Relaxed structures: ZrFe4Al8

One point defect at a time was put into ZrFe4Al8: Fe-on-Al antisite (14-fold site); Zr-on-Al antisite (14-fold site); Al vacancy (12-fold site). The perfect cell has 26 atoms. Its lattice was held, and the atoms relaxed.

ZrFe4Al8 (C2/m), spin-polarized, relaxed in r2SCAN:
{"group": "C2/m", "cell": {"a": 9.924, "b": 8.601, "c": 4.952, "beta": 119.93}, "sites": [["Al", "4g", 0, 0.3383, 0], ["Al", "4h", 0, 0.2166, 0.5], ["Al", "4i", 0.1616, 0.5, 0.6617], ["Al", "4i", 0.2165, 0, 0.7164], ["Fe", "4e", 0.25, 0.25, 0], ["Fe", "4f", 0.25, 0.25, 0.5], ["Zr", "2a", 0, 0, 0]]}

ZrFe4Al8 (started in C2/m), spin-polarized, relaxed in PBEsol (doubtful: it relaxed to a cell whose proportions differ from the given one's by over 8%):
{"group": "I4/mmm", "cell": {"a": 8.51, "c": 4.932}, "sites": [["Al", "8i", 0, 0.3368, 0], ["Al", "8j", 0, 0.2167, 0.5], ["Fe", "8f", 0.25, 0.25, 0.25], ["Zr", "2a", 0, 0, 0]]}

A neutral Fe-on-Al antisite (14-fold site) in ZrFe4Al8 (C2/m), 26-atom cell, spin-polarized, relaxed in r2SCAN:
26
Lattice="-4.3003 4.3003 2.4759 4.3003 4.3003 2.4759 -4.3003 4.3003 -7.4278" pbc="T T T"
Fe -6.443 6.458 -6.182
Al -2.423 4.298 -4.989
Al -4.305 6.179 -4.949
Fe -2.148 6.44 -3.712
Zr -4.282 4.3 -2.476
Al -1.392 4.3 -2.476
Al -0.001 6.723 -2.472
Al -4.305 7.216 -2.499
Al -1.849 8.589 -2.488
Al -4.314 9.98 -2.496
Fe -2.148 2.161 -1.24
Fe -2.155 6.448 -1.243
Fe 2.145 6.453 -1.233
Fe -2.154 10.747 -1.25
Al -0.014 2.92 0.02
Al -2.423 4.302 0.037
Al -0.005 5.685 0.023
Al -4.301 6.178 -0.004
Al -2.898 8.601 0
Fe -2.154 6.454 1.25
Zr -4.275 4.3 2.476
Fe -1.389 4.3 2.476
Al 1.324 4.3 2.476
Al -0.004 6.722 2.473
Al -1.849 8.612 2.488
Fe -2.142 6.443 3.706

A neutral Fe-on-Al antisite (14-fold site) in ZrFe4Al8 (C2/m), 26-atom cell, spin-polarized, relaxed in PBEsol (doubtful: it relaxed to a cell whose proportions differ from the given one's by over 8%):
26
Lattice="-4.2551 4.2551 2.4661 4.2551 4.2551 2.4661 -4.2551 4.2551 -7.3984" pbc="T T T"
Al -2.386 4.256 -4.986
Al -4.265 6.12 -4.93
Fe -2.131 2.131 -3.697
Fe -2.131 6.375 -3.699
Fe -2.136 10.641 -3.689
Zr -4.237 4.255 -2.466
Al -1.399 4.255 -2.466
Al 0.001 6.657 -2.464
Al -4.264 7.123 -2.488
Al -1.834 8.503 -2.478
Al -4.275 9.888 -2.489
Fe -2.138 10.639 -1.251
Fe -2.131 2.135 -1.233
Fe -2.131 6.379 -1.235
Al -0.02 2.877 0.023
Al -0.009 5.642 0.021
Al -4.254 6.109 -0.002
Al -2.851 8.51 0
Al -2.386 4.255 0.054
Fe -2.138 6.382 1.251
Zr -4.187 4.255 2.466
Fe -1.373 4.255 2.466
Al 1.338 4.255 2.466
Al -0.01 6.645 2.464
Al -1.834 8.518 2.478
Fe -2.136 6.379 3.689

A neutral Zr-on-Al antisite (14-fold site) in ZrFe4Al8 (C2/m), 26-atom cell, spin-polarized, relaxed in r2SCAN:
26
Lattice="-4.3003 4.3003 2.4759 4.3003 4.3003 2.4759 -4.3003 4.3003 -7.4278" pbc="T T T"
Al -2.45 4.271 -4.921
Al -4.298 6.046 -4.949
Fe -2.165 6.438 -3.704
Fe -2.16 10.724 -3.719
Al -1.406 4.3 -2.476
Al -0.018 6.719 -2.47
Al -4.334 7.205 -2.488
Al -1.875 8.574 -2.454
Al -4.322 9.985 -2.483
Fe -2.185 6.458 -1.25
Fe 2.115 6.443 -1.226
Fe -2.172 10.704 -1.229
Al -0.022 2.916 0.007
Al -2.45 4.329 -0.03
Al -0.034 5.696 0.012
Al -4.318 6.182 -0.006
Al -2.927 8.601 0
Zr -0.003 8.601 0
Fe 2.14 2.177 1.243
Fe -2.172 6.498 1.229
Fe 2.135 6.463 1.228
Zr -4.266 4.3 2.476
Zr -1.195 4.3 2.476
Al 1.551 4.3 2.476
Al 0.002 6.855 2.473
Al -1.875 8.627 2.454

A neutral Zr-on-Al antisite (14-fold site) in ZrFe4Al8 (C2/m), 26-atom cell, spin-polarized, relaxed in PBEsol (doubtful: it relaxed to a cell whose proportions differ from the given one's by over 8%):
26
Lattice="-4.2551 4.2551 2.4661 4.2551 4.2551 2.4661 -4.2551 4.2551 -7.3984" pbc="T T T"
Fe -2.137 6.401 -6.151
Al -2.417 4.229 -4.895
Al -4.254 5.993 -4.932
Fe -2.144 6.376 -3.695
Al -1.401 4.255 -2.466
Al -0.019 6.648 -2.463
Al -4.285 7.12 -2.479
Al -4.274 9.89 -2.476
Al -1.862 8.49 -2.448
Fe -2.156 6.391 -1.244
Fe 2.099 6.374 -1.222
Fe -2.146 10.598 -1.216
Al -0.018 2.876 0.01
Al -2.417 4.281 -0.037
Al -0.029 5.645 0.013
Al -4.274 6.117 -0.003
Al -2.887 8.51 0
Zr -0.007 8.51 0
Fe -2.146 6.422 1.216
Fe 2.112 6.389 1.229
Al -1.862 8.53 2.448
Zr -4.21 4.255 2.466
Zr -1.218 4.255 2.466
Al 1.536 4.255 2.466
Al 0.001 6.772 2.466
Fe 2.118 6.364 3.685

A neutral Al vacancy (12-fold site) in ZrFe4Al8 (C2/m), 26-atom cell, spin-polarized, relaxed in r2SCAN:
25
Lattice="-4.3003 4.3003 2.4759 4.3003 4.3003 2.4759 -4.3003 4.3003 -7.4278" pbc="T T T"
Zr -4.263 4.316 -7.379
Al -2.438 4.3 -4.952
Al -4.309 6.174 -4.954
Al -5.662 8.606 -4.941
Fe -2.166 2.186 -3.708
Fe -2.157 6.457 -3.713
Fe -6.467 10.715 -3.72
Zr -4.263 4.284 -2.525
Al -1.361 4.295 -2.487
Al -0.009 6.727 -2.473
Al -1.917 8.601 -2.476
Al -4.313 10.011 -2.511
Al -4.313 7.19 -2.441
Fe -2.178 2.201 -1.239
Fe -2.167 6.45 -1.231
Fe -2.157 10.744 -1.238
Al 0.042 2.924 -0.028
Al -2.39 4.3 0
Al 0.042 5.677 0.028
Al -4.391 6.007 0.009
Al -2.834 8.579 0.211
Fe -2.178 6.4 1.239
Al 1.466 4.321 2.265
Al -0.09 6.894 2.467
Fe 2.133 6.45 3.707

A neutral Al vacancy (12-fold site) in ZrFe4Al8 (C2/m), 26-atom cell, spin-polarized, relaxed in PBEsol (doubtful: it relaxed to a cell whose proportions differ from the given one's by over 8%):
25
Lattice="-4.2551 4.2551 2.4661 4.2551 4.2551 2.4661 -4.2551 4.2551 -7.3984" pbc="T T T"
Zr -4.186 4.274 -7.331
Al -2.402 4.255 -4.932
Al -4.266 6.112 -4.935
Al -5.59 8.51 -4.928
Fe -2.155 2.197 -3.676
Fe -2.136 6.386 -3.696
Fe -6.41 10.568 -3.723
Zr -4.186 4.236 -2.534
Al -1.335 4.256 -2.471
Al -0.01 6.653 -2.463
Al -1.908 8.51 -2.466
Al -4.275 9.928 -2.518
Al -4.275 7.092 -2.415
Fe -2.17 2.207 -1.238
Fe -2.153 6.387 -1.213
Fe -2.136 10.635 -1.236
Al 0.045 2.879 -0.045
Al -2.357 4.255 0
Al 0.045 5.632 0.045
Al -4.396 5.848 0.008
Al -2.758 8.493 0.247
Fe -2.17 6.303 1.238
Al 1.497 4.272 2.219
Al -0.141 6.917 2.459
Fe 2.102 6.379 3.679
